Relaxed structures: Sr2TiSnO6

In Sr2TiSnO6, every Sr atom was replaced by Ca, Ba or Pb. Each began in the structure of Sr2TiSnO6, and the atoms and the lattice relaxed within its symmetry.

Ca2TiSnO6 (P4/mmm), held on the lattice of Sr2TiSnO6, relaxed in PBE (Quantum ESPRESSO):
{"group": "P4/mmm", "cell": {"a": 4.033, "c": 8.022}, "sites": [["Ca", "2g", 0, 0, 0.2341], ["O", "2e", 0, 0.5, 0.5], ["O", "2f", 0, 0.5, 0], ["O", "2h", 0.5, 0.5, 0.2396], ["Sn", "1d", 0.5, 0.5, 0.5], ["Ti", "1c", 0.5, 0.5, 0]]}
